Relaxed structures: BaSrTa2O6

In BaSrTa2O6, every Ta atom was replaced by Ti, Mn or Nb. Each began in the structure of BaSrTa2O6, and the atoms and the lattice relaxed within its symmetry.

BaSrMn2O6 (P4/mmm), held on the lattice of BaSrTa2O6, spin-polarized, relaxed in PBEsol (VASP):
{"group": "P4/mmm", "cell": {"a": 4.053, "c": 8.102}, "sites": [["Ba", "1b", 0, 0, 0.5], ["Mn", "2h", 0.5, 0.5, 0.2429], ["O", "1c", 0.5, 0.5, 0], ["O", "1d", 0.5, 0.5, 0.5], ["O", "4i", 0, 0.5, 0.2396], ["Sr", "1a", 0, 0, 0]]}
